Relaxed structures: Sc2GeSe

In Sc2GeSe, a fraction x of the Ge atoms was replaced by Si. Every composition used one cell of 12 atoms with 3 of these sites, and the atoms and the lattice relaxed.

Sc2GeSe (C2/m), relaxed in r2SCAN (our DFT code):
{"group": "C2/m", "cell": {"a": 6.711, "b": 3.873, "c": 6.809, "beta": 109.17}, "sites": [["Ge", "2a", 0, 0, 0], ["Sc", "4i", 0.2454, 0.5, 0.2362], ["Se", "2d", 0, 0.5, 0.5]]}

Sc2GeSe (C2/m), relaxed in PBEsol (our DFT code):
{"group": "C2/m", "cell": {"a": 6.607, "b": 3.814, "c": 6.735, "beta": 109.07}, "sites": [["Ge", "2a", 0, 0, 0], ["Sc", "4i", 0.2468, 0.5, 0.2407], ["Se", "2d", 0, 0.5, 0.5]]}

Sc2GeSe (C2/m), relaxed in SG4 (VASP):
{"group": "C2/m", "cell": {"a": 6.6, "b": 3.811, "c": 6.74, "beta": 109.04}, "sites": [["Ge", "2a", 0, 0, 0], ["Sc", "4i", 0.247, 0.5, 0.2413], ["Se", "2d", 0, 0.5, 0.5]]}

Sc2GeSe (C2/m), relaxed in HSE06 (our DFT code):
{"group": "C2/m", "cell": {"a": 6.714, "b": 3.874, "c": 6.796, "beta": 109.22}, "sites": [["Ge", "2a", 0, 0, 0], ["Sc", "4i", 0.2451, 0.5, 0.2352], ["Se", "2d", 0, 0.5, 0.5]]}

Sc2GeSe (C2/m), relaxed in HSEsol (our DFT code):
{"group": "C2/m", "cell": {"a": 6.646, "b": 3.834, "c": 6.727, "beta": 109.21}, "sites": [["Ge", "2a", 0, 0, 0], ["Sc", "4i", 0.2457, 0.5, 0.2368], ["Se", "2d", 0, 0.5, 0.5]]}

Sc6SiGe2Se3 (C2/m), relaxed in PBEsol (our DFT code):
{"group": "C2/m", "cell": {"a": 6.589, "b": 11.412, "c": 6.738, "beta": 109.0}, "sites": [["Ge", "4g", 0, 0.3334, 0], ["Sc", "4i", 0.2484, 0.5, 0.2405], ["Sc", "8j", 0.2459, 0.1659, 0.2404], ["Se", "2d", 0, 0.5, 0.5], ["Se", "4h", 0, 0.167, 0.5], ["Si", "2a", 0, 0, 0]]}

Sc6SiGe2Se3 (C2/m), relaxed in SG4 (VASP):
{"group": "C2/m", "cell": {"a": 6.581, "b": 11.401, "c": 6.743, "beta": 108.97}, "sites": [["Ge", "4g", 0, 0.3334, 0], ["Sc", "4i", 0.2488, 0.5, 0.2411], ["Sc", "8j", 0.246, 0.1658, 0.2409], ["Se", "2d", 0, 0.5, 0.5], ["Se", "4h", 0, 0.1671, 0.5], ["Si", "2a", 0, 0, 0]]}

Sc6SiGe2Se3 (C2/m), relaxed in HSE06 (our DFT code):
{"group": "C2/m", "cell": {"a": 6.698, "b": 11.594, "c": 6.794, "beta": 109.18}, "sites": [["Ge", "4g", 0, 0.3333, 0], ["Sc", "4i", 0.2467, 0.5, 0.2351], ["Sc", "8j", 0.2443, 0.1659, 0.235], ["Se", "2d", 0, 0.5, 0.5], ["Se", "4h", 0, 0.1669, 0.5], ["Si", "2a", 0, 0, 0]]}

Sc6SiGe2Se3 (C2/m), relaxed in HSEsol (our DFT code):
{"group": "C2/m", "cell": {"a": 6.629, "b": 11.475, "c": 6.728, "beta": 109.16}, "sites": [["Ge", "4g", 0, 0.3333, 0], ["Sc", "4i", 0.247, 0.5, 0.2368], ["Sc", "8j", 0.245, 0.166, 0.2368], ["Se", "2d", 0, 0.5, 0.5], ["Se", "4h", 0, 0.1669, 0.5], ["Si", "2a", 0, 0, 0]]}

Sc6Si2GeSe3 (C2/m), relaxed in PBEsol (our DFT code):
{"group": "C2/m", "cell": {"a": 6.57, "b": 11.38, "c": 6.741, "beta": 108.94}, "sites": [["Ge", "2b", 0, 0.5, 0], ["Sc", "4i", 0.245, 0, 0.2401], ["Sc", "8j", 0.2475, 0.3325, 0.2403], ["Se", "2c", 0, 0, 0.5], ["Se", "4h", 0, 0.3337, 0.5], ["Si", "4g", 0, 0.1667, 0]]}

Sc6Si2GeSe3 (C2/m), relaxed in SG4 (VASP):
{"group": "C2/m", "cell": {"a": 6.562, "b": 11.369, "c": 6.746, "beta": 108.91}, "sites": [["Ge", "2b", 0, 0.5, 0], ["Sc", "4i", 0.2449, 0, 0.2404], ["Sc", "8j", 0.2477, 0.3324, 0.2407], ["Se", "2c", 0, 0, 0.5], ["Se", "4h", 0, 0.3338, 0.5], ["Si", "4g", 0, 0.1667, 0]]}

Sc6Si2GeSe3 (C2/m), relaxed in HSEsol (our DFT code):
{"group": "C2/m", "cell": {"a": 6.613, "b": 11.446, "c": 6.729, "beta": 109.11}, "sites": [["Ge", "2b", 0, 0.5, 0], ["Sc", "4i", 0.2443, 0, 0.2367], ["Sc", "8j", 0.2463, 0.3327, 0.2368], ["Se", "2c", 0, 0, 0.5], ["Se", "4h", 0, 0.3336, 0.5], ["Si", "4g", 0, 0.1667, 0]]}

Sc2SiSe (C2/m), relaxed in r2SCAN (our DFT code):
{"group": "C2/m", "cell": {"a": 6.664, "b": 3.845, "c": 6.815, "beta": 109.0}, "sites": [["Sc", "4i", 0.2454, 0.5, 0.2362], ["Se", "2d", 0, 0.5, 0.5], ["Si", "2a", 0, 0, 0]]}

Sc2SiSe (C2/m), relaxed in PBEsol (our DFT code):
{"group": "C2/m", "cell": {"a": 6.55, "b": 3.782, "c": 6.744, "beta": 108.87}, "sites": [["Sc", "4i", 0.2466, 0.5, 0.24], ["Se", "2d", 0, 0.5, 0.5], ["Si", "2a", 0, 0, 0]]}

Sc2SiSe (C2/m), relaxed in SG4 (VASP):
{"group": "C2/m", "cell": {"a": 6.543, "b": 3.778, "c": 6.748, "beta": 108.84}, "sites": [["Sc", "4i", 0.2467, 0.5, 0.2403], ["Se", "2d", 0, 0.5, 0.5], ["Si", "2a", 0, 0, 0]]}

Sc2SiSe (C2/m), relaxed in HSEsol (our DFT code):
{"group": "C2/m", "cell": {"a": 6.595, "b": 3.805, "c": 6.731, "beta": 109.04}, "sites": [["Sc", "4i", 0.2456, 0.5, 0.2367], ["Se", "2d", 0, 0.5, 0.5], ["Si", "2a", 0, 0, 0]]}
